Relaxed structures: BaGa3Si

One point defect at a time was put into BaGa3Si: Si vacancy; Ga-on-Si antisite; Ba interstitial. The perfect cell has 45 atoms. Its lattice was held, and the atoms relaxed.

A neutral Si vacancy in BaGa3Si (I4mm), 45-atom cell, relaxed in r2SCAN:
{"group": "I4mm", "cell": {"a": 13.932, "c": 10.152}, "sites": [["Ba", "2a", 0, 0, 0.3428], ["Ba", "8c", 0.1636, 0.1636, 0.834], ["Ba", "8d", 0, 0.3337, 0.3297], ["Ga", "2a", 0, 0, 0.9499], ["Ga", "4b", 0, 0.5, 0.0841], ["Ga", "8c", 0.1669, 0.1669, 0.4569], ["Ga", "8d", 0, 0.1608, 0.0892], ["Ga", "8d", 0, 0.1669, 0.5887], ["Ga", "8d", 0, 0.3321, 0.96], ["Ga", "16e", 0.1655, 0.3327, 0.5851], ["Si", "8c", 0.1681, 0.1681, 0.209], ["Si", "8d", 0, 0.3324, 0.7092]]}

A neutral Si vacancy in BaGa3Si (I4mm), 45-atom cell, relaxed in PBEsol:
{"group": "I4mm", "cell": {"a": 13.811, "c": 10.026}, "sites": [["Ba", "2a", 0, 0, 0.3342], ["Ba", "8c", 0.1667, 0.1667, 0.8365], ["Ba", "8d", 0, 0.3325, 0.3313], ["Ga", "2a", 0, 0, 0.9327], ["Ga", "4b", 0, 0.5, 0.0871], ["Ga", "8c", 0.1654, 0.1654, 0.4569], ["Ga", "8d", 0, 0.1569, 0.5956], ["Ga", "8d", 0, 0.1609, 0.0847], ["Ga", "8d", 0, 0.3327, 0.9597], ["Ga", "16e", 0.1645, 0.332, 0.5853], ["Si", "8c", 0.1678, 0.1678, 0.2069], ["Si", "8d", 0, 0.3302, 0.7093]]}

A neutral Ga-on-Si antisite in BaGa3Si (I4mm), 45-atom cell, relaxed in r2SCAN:
{"group": "I4mm", "cell": {"a": 13.932, "c": 10.152}, "sites": [["Ba", "2a", 0, 0, 0.3352], ["Ba", "8c", 0.1662, 0.1662, 0.8339], ["Ba", "8d", 0, 0.3334, 0.3325], ["Ga", "2a", 0, 0, 0.7112], ["Ga", "2a", 0, 0, 0.9618], ["Ga", "4b", 0, 0.5, 0.0856], ["Ga", "8c", 0.1667, 0.1667, 0.457], ["Ga", "8d", 0, 0.1659, 0.0884], ["Ga", "8d", 0, 0.1677, 0.5855], ["Ga", "8d", 0, 0.3329, 0.9585], ["Ga", "16e", 0.1665, 0.3328, 0.586], ["Si", "8c", 0.1673, 0.1673, 0.2083], ["Si", "8d", 0, 0.3336, 0.708]]}

A neutral Ga-on-Si antisite in BaGa3Si (I4mm), 45-atom cell, relaxed in PBEsol:
{"group": "I4mm", "cell": {"a": 13.811, "c": 10.026}, "sites": [["Ba", "2a", 0, 0, 0.3349], ["Ba", "8c", 0.1664, 0.1664, 0.834], ["Ba", "8d", 0, 0.3334, 0.3324], ["Ga", "2a", 0, 0, 0.7112], ["Ga", "2a", 0, 0, 0.9615], ["Ga", "4b", 0, 0.5, 0.0858], ["Ga", "8c", 0.1666, 0.1666, 0.4566], ["Ga", "8d", 0, 0.1661, 0.0886], ["Ga", "8d", 0, 0.1676, 0.5858], ["Ga", "8d", 0, 0.3329, 0.9581], ["Ga", "16e", 0.1664, 0.3328, 0.5863], ["Si", "8c", 0.1673, 0.1673, 0.208], ["Si", "8d", 0, 0.3335, 0.708]]}

A neutral Ba interstitial in BaGa3Si (I4mm), 45-atom cell, relaxed in r2SCAN:
{"group": "Imm2", "cell": {"a": 13.932, "b": 13.932, "c": 10.152}, "sites": [["Ba", "2a", 0, 0, 0.6702], ["Ba", "2b", 0, 0.5, 0.4886], ["Ba", "4c", 0.2068, 0.5, 0.1697], ["Ba", "4d", 0, 0.32, 0.6986], ["Ba", "8e", 0.1636, 0.1731, 0.1796], ["Ga", "2a", 0, 0, 0.3017], ["Ga", "2b", 0, 0.5, 0.1815], ["Ga", "2b", 0, 0.5, 0.9245], ["Ga", "4c", 0.1476, 0, 0.9268], ["Ga", "4c", 0.1591, 0, 0.4232], ["Ga", "4c", 0.173, 0.5, 0.8024], ["Ga", "4d", 0, 0.1613, 0.9345], ["Ga", "4d", 0, 0.1659, 0.4244], ["Ga", "4d", 0, 0.3294, 0.2948], ["Ga", "8e", 0.1663, 0.1701, 0.8043], ["Ga", "8e", 0.1672, 0.3416, 0.4297], ["Ga", "8e", 0.1699, 0.3353, 0.9307], ["Si", "2a", 0, 0, 0.0594], ["Si", "4c", 0.2058, 0.5, 0.5568], ["Si", "4d", 0, 0.3298, 0.0453], ["Si", "8e", 0.1609, 0.1754, 0.547]]}

A neutral Ba interstitial in BaGa3Si (I4mm), 45-atom cell, relaxed in PBEsol:
{"group": "Imm2", "cell": {"a": 13.811, "b": 13.811, "c": 10.026}, "sites": [["Ba", "2a", 0, 0, 0.6681], ["Ba", "2b", 0, 0.5, 0.4936], ["Ba", "4c", 0.2065, 0.5, 0.1713], ["Ba", "4d", 0, 0.3191, 0.6984], ["Ba", "8e", 0.1637, 0.1727, 0.1788], ["Ga", "2a", 0, 0, 0.3028], ["Ga", "2b", 0, 0.5, 0.1849], ["Ga", "2b", 0, 0.5, 0.9234], ["Ga", "4c", 0.1462, 0, 0.9244], ["Ga", "4c", 0.1609, 0, 0.4229], ["Ga", "4c", 0.1711, 0.5, 0.7998], ["Ga", "4d", 0, 0.1611, 0.9345], ["Ga", "4d", 0, 0.1657, 0.425], ["Ga", "4d", 0, 0.3288, 0.2964], ["Ga", "8e", 0.1662, 0.3413, 0.43], ["Ga", "8e", 0.1668, 0.1702, 0.8037], ["Ga", "8e", 0.1698, 0.3359, 0.9313], ["Si", "2a", 0, 0, 0.0611], ["Si", "4c", 0.2065, 0.5, 0.5547], ["Si", "4d", 0, 0.3303, 0.0456], ["Si", "8e", 0.1615, 0.1746, 0.5473]]}
